Relaxed structures: HgZnSe2

Biaxial strain was applied to HgZnSe2 in the (0001) plane. Positive strain is tensile. Indices refer to the conventional cell of the ordered crystal (P3m1). The atoms and the rest of the lattice relaxed, so that the only stress is the imposed one.

HgZnSe2 (P3m1), -1% biaxial strain in the (0001) plane, relaxed in r2SCAN (VASP):
{"group": "P3m1", "cell": {"a": 4.128, "c": 34.899}, "sites": [["Hg", "1b", "1/3", "2/3", 0.299], ["Hg", "1b", "1/3", "2/3", 0.5151], ["Hg", "1b", "1/3", "2/3", 0.9914], ["Hg", "1c", "2/3", "1/3", 0.0994], ["Hg", "1c", "2/3", "1/3", 0.4069], ["Se", "1a", 0, 0, 0.2664], ["Se", "1a", 0, 0, 0.6828], ["Se", "1a", 0, 0, 0.9589], ["Se", "1b", "1/3", "2/3", 0.0665], ["Se", "1b", "1/3", "2/3", 0.3741], ["Se", "1b", "1/3", "2/3", 0.5908], ["Se", "1b", "1/3", "2/3", 0.867], ["Se", "1c", "2/3", "1/3", 0.175], ["Se", "1c", "2/3", "1/3", 0.4823], ["Se", "1c", "2/3", "1/3", 0.7749], ["Zn", "1a", 0, 0, 0.1965], ["Zn", "1a", 0, 0, 0.6126], ["Zn", "1a", 0, 0, 0.8888], ["Zn", "1b", "1/3", "2/3", 0.7968], ["Zn", "1c", "2/3", "1/3", 0.7047]]}

HgZnSe2 (P3m1), -1% biaxial strain in the (0001) plane, relaxed in PBE (GPAW):
{"group": "P3m1", "cell": {"a": 4.181, "c": 35.205}, "sites": [["Hg", "1b", "1/3", "2/3", 0.2988], ["Hg", "1b", "1/3", "2/3", 0.5146], ["Hg", "1b", "1/3", "2/3", 0.9913], ["Hg", "1c", "2/3", "1/3", 0.0992], ["Hg", "1c", "2/3", "1/3", 0.4066], ["Se", "1a", 0, 0, 0.2668], ["Se", "1a", 0, 0, 0.6827], ["Se", "1a", 0, 0, 0.9593], ["Se", "1b", "1/3", "2/3", 0.0668], ["Se", "1b", "1/3", "2/3", 0.3743], ["Se", "1b", "1/3", "2/3", 0.5906], ["Se", "1b", "1/3", "2/3", 0.8672], ["Se", "1c", "2/3", "1/3", 0.1752], ["Se", "1c", "2/3", "1/3", 0.4823], ["Se", "1c", "2/3", "1/3", 0.775], ["Zn", "1a", 0, 0, 0.1967], ["Zn", "1a", 0, 0, 0.6123], ["Zn", "1a", 0, 0, 0.8889], ["Zn", "1b", "1/3", "2/3", 0.7968], ["Zn", "1c", "2/3", "1/3", 0.7046]]}

HgZnSe2 (P3m1), +1% biaxial strain in the (0001) plane, relaxed in r2SCAN (VASP):
{"group": "P3m1", "cell": {"a": 4.211, "c": 34.37}, "sites": [["Hg", "1b", "1/3", "2/3", 0.298], ["Hg", "1b", "1/3", "2/3", 0.5135], ["Hg", "1b", "1/3", "2/3", 0.9909], ["Hg", "1c", "2/3", "1/3", 0.0987], ["Hg", "1c", "2/3", "1/3", 0.4055], ["Se", "1a", 0, 0, 0.2675], ["Se", "1a", 0, 0, 0.6829], ["Se", "1a", 0, 0, 0.9603], ["Se", "1b", "1/3", "2/3", 0.0677], ["Se", "1b", "1/3", "2/3", 0.3747], ["Se", "1b", "1/3", "2/3", 0.5907], ["Se", "1b", "1/3", "2/3", 0.868], ["Se", "1c", "2/3", "1/3", 0.1759], ["Se", "1c", "2/3", "1/3", 0.4825], ["Se", "1c", "2/3", "1/3", 0.7754], ["Zn", "1a", 0, 0, 0.1964], ["Zn", "1a", 0, 0, 0.6115], ["Zn", "1a", 0, 0, 0.889], ["Zn", "1b", "1/3", "2/3", 0.7967], ["Zn", "1c", "2/3", "1/3", 0.7041]]}

HgZnSe2 (P3m1), +1% biaxial strain in the (0001) plane, relaxed in PBE (GPAW):
{"group": "P3m1", "cell": {"a": 4.266, "c": 34.71}, "sites": [["Hg", "1b", "1/3", "2/3", 0.2978], ["Hg", "1b", "1/3", "2/3", 0.5133], ["Hg", "1b", "1/3", "2/3", 0.9907], ["Hg", "1c", "2/3", "1/3", 0.0983], ["Hg", "1c", "2/3", "1/3", 0.4054], ["Se", "1a", 0, 0, 0.2677], ["Se", "1a", 0, 0, 0.6831], ["Se", "1a", 0, 0, 0.9605], ["Se", "1b", "1/3", "2/3", 0.0678], ["Se", "1b", "1/3", "2/3", 0.3749], ["Se", "1b", "1/3", "2/3", 0.5907], ["Se", "1b", "1/3", "2/3", 0.8681], ["Se", "1c", "2/3", "1/3", 0.1759], ["Se", "1c", "2/3", "1/3", 0.4826], ["Se", "1c", "2/3", "1/3", 0.7756], ["Zn", "1a", 0, 0, 0.1964], ["Zn", "1a", 0, 0, 0.6116], ["Zn", "1a", 0, 0, 0.889], ["Zn", "1b", "1/3", "2/3", 0.7966], ["Zn", "1c", "2/3", "1/3", 0.7042]]}

HgZnSe2 (P3m1), +2% biaxial strain in the (0001) plane, relaxed in r2SCAN (VASP):
{"group": "P3m1", "cell": {"a": 4.253, "c": 34.118}, "sites": [["Hg", "1b", "1/3", "2/3", 0.2974], ["Hg", "1b", "1/3", "2/3", 0.5128], ["Hg", "1b", "1/3", "2/3", 0.9906], ["Hg", "1c", "2/3", "1/3", 0.0981], ["Hg", "1c", "2/3", "1/3", 0.4049], ["Se", "1a", 0, 0, 0.2679], ["Se", "1a", 0, 0, 0.6832], ["Se", "1a", 0, 0, 0.9609], ["Se", "1b", "1/3", "2/3", 0.0681], ["Se", "1b", "1/3", "2/3", 0.375], ["Se", "1b", "1/3", "2/3", 0.5908], ["Se", "1b", "1/3", "2/3", 0.8684], ["Se", "1c", "2/3", "1/3", 0.1762], ["Se", "1c", "2/3", "1/3", 0.4827], ["Se", "1c", "2/3", "1/3", 0.7758], ["Zn", "1a", 0, 0, 0.1962], ["Zn", "1a", 0, 0, 0.6113], ["Zn", "1a", 0, 0, 0.889], ["Zn", "1b", "1/3", "2/3", 0.7966], ["Zn", "1c", "2/3", "1/3", 0.704]]}

HgZnSe2 (P3m1), +2% biaxial strain in the (0001) plane, relaxed in PBE (GPAW):
{"group": "P3m1", "cell": {"a": 4.308, "c": 34.471}, "sites": [["Hg", "1b", "1/3", "2/3", 0.2973], ["Hg", "1b", "1/3", "2/3", 0.5127], ["Hg", "1b", "1/3", "2/3", 0.9904], ["Hg", "1c", "2/3", "1/3", 0.0979], ["Hg", "1c", "2/3", "1/3", 0.4048], ["Se", "1a", 0, 0, 0.2681], ["Se", "1a", 0, 0, 0.6832], ["Se", "1a", 0, 0, 0.9611], ["Se", "1b", "1/3", "2/3", 0.0682], ["Se", "1b", "1/3", "2/3", 0.3751], ["Se", "1b", "1/3", "2/3", 0.5907], ["Se", "1b", "1/3", "2/3", 0.8685], ["Se", "1c", "2/3", "1/3", 0.1762], ["Se", "1c", "2/3", "1/3", 0.4827], ["Se", "1c", "2/3", "1/3", 0.7758], ["Zn", "1a", 0, 0, 0.1962], ["Zn", "1a", 0, 0, 0.6113], ["Zn", "1a", 0, 0, 0.8891], ["Zn", "1b", "1/3", "2/3", 0.7966], ["Zn", "1c", "2/3", "1/3", 0.704]]}

HgZnSe2 (P3m1), +2% biaxial strain in the (0001) plane, other dimensions held, relaxed in r2SCAN (VASP):
{"group": "P3m1", "cell": {"a": 4.253, "c": 34.634}, "sites": [["Hg", "1b", "1/3", "2/3", 0.2979], ["Hg", "1b", "1/3", "2/3", 0.5132], ["Hg", "1b", "1/3", "2/3", 0.9908], ["Hg", "1c", "2/3", "1/3", 0.0984], ["Hg", "1c", "2/3", "1/3", 0.4054], ["Se", "1a", 0, 0, 0.2677], ["Se", "1a", 0, 0, 0.6829], ["Se", "1a", 0, 0, 0.9605], ["Se", "1b", "1/3", "2/3", 0.0677], ["Se", "1b", "1/3", "2/3", 0.3748], ["Se", "1b", "1/3", "2/3", 0.5905], ["Se", "1b", "1/3", "2/3", 0.868], ["Se", "1c", "2/3", "1/3", 0.1758], ["Se", "1c", "2/3", "1/3", 0.4825], ["Se", "1c", "2/3", "1/3", 0.7755], ["Zn", "1a", 0, 0, 0.1966], ["Zn", "1a", 0, 0, 0.6116], ["Zn", "1a", 0, 0, 0.8891], ["Zn", "1b", "1/3", "2/3", 0.7968], ["Zn", "1c", "2/3", "1/3", 0.7043]]}

HgZnSe2 (P3m1), +2% biaxial strain in the (0001) plane, other dimensions held, relaxed in PBE (GPAW):
{"group": "P3m1", "cell": {"a": 4.308, "c": 34.954}, "sites": [["Hg", "1b", "1/3", "2/3", 0.2976], ["Hg", "1b", "1/3", "2/3", 0.5129], ["Hg", "1b", "1/3", "2/3", 0.9907], ["Hg", "1c", "2/3", "1/3", 0.0981], ["Hg", "1c", "2/3", "1/3", 0.4051], ["Se", "1a", 0, 0, 0.2679], ["Se", "1a", 0, 0, 0.6829], ["Se", "1a", 0, 0, 0.9609], ["Se", "1b", "1/3", "2/3", 0.0679], ["Se", "1b", "1/3", "2/3", 0.3749], ["Se", "1b", "1/3", "2/3", 0.5904], ["Se", "1b", "1/3", "2/3", 0.8682], ["Se", "1c", "2/3", "1/3", 0.1758], ["Se", "1c", "2/3", "1/3", 0.4825], ["Se", "1c", "2/3", "1/3", 0.7756], ["Zn", "1a", 0, 0, 0.1965], ["Zn", "1a", 0, 0, 0.6116], ["Zn", "1a", 0, 0, 0.8894], ["Zn", "1b", "1/3", "2/3", 0.7969], ["Zn", "1c", "2/3", "1/3", 0.7043]]}
